Relaxed structures: SrSc2PbO6

In SrSc2PbO6 at 3 GPa, every Pb atom was replaced by Zr, Nb or Hf. Each began in the structure of SrSc2PbO6, and the atoms and the lattice relaxed at 3 GPa within its symmetry.

SrSc2ZrO6 (P4/mmm), at 3 GPa, relaxed in PBEsol (Quantum ESPRESSO):
{"group": "P4/mmm", "cell": {"a": 3.891, "c": 8.05}, "sites": [["O", "1a", 0, 0, 0], ["O", "1b", 0, 0, 0.5], ["O", "4i", 0, 0.5, 0.3029], ["Sc", "2g", 0, 0, 0.2571], ["Sr", "1c", 0.5, 0.5, 0], ["Zr", "1d", 0.5, 0.5, 0.5]]}

SrSc2NbO6 (P4/mmm), at 3 GPa, relaxed in PBEsol (Quantum ESPRESSO):
{"group": "P4/mmm", "cell": {"a": 3.884, "c": 7.997}, "sites": [["Nb", "1d", 0.5, 0.5, 0.5], ["O", "1a", 0, 0, 0], ["O", "1b", 0, 0, 0.5], ["O", "4i", 0, 0.5, 0.3075], ["Sc", "2g", 0, 0, 0.2588], ["Sr", "1c", 0.5, 0.5, 0]]}

SrSc2HfO6 (P4/mmm), at 3 GPa, relaxed in PBEsol (Quantum ESPRESSO):
{"group": "P4/mmm", "cell": {"a": 3.883, "c": 8.043}, "sites": [["Hf", "1d", 0.5, 0.5, 0.5], ["O", "1a", 0, 0, 0], ["O", "1b", 0, 0, 0.5], ["O", "4i", 0, 0.5, 0.3053], ["Sc", "2g", 0, 0, 0.258], ["Sr", "1c", 0.5, 0.5, 0]]}
